Relaxed structures: H4FeNiO4

In H4FeNiO4, every Ni atom was replaced by Mn, Co, Cu or Pt. Each began in the structure of H4FeNiO4, and the atoms and the lattice relaxed within its symmetry.

H4FePtO4 (P2/m), held on the lattice of H4FeNiO4, spin-polarized, relaxed in rVV10 (doubtful):
{"group": "P2/m", "cell": {"a": 4.523, "b": 3.235, "c": 5.606, "beta": 90.14}, "sites": [["Fe", "1f", 0, 0.5, 0.5], ["H", "2m", 0.4499, 0, 0.3349], ["H", "2n", 0.4779, 0.5, 0.8229], ["O", "2m", 0.2346, 0, 0.3518], ["O", "2n", 0.2625, 0.5, 0.8035], ["Pt", "1a", 0, 0, 0]]}
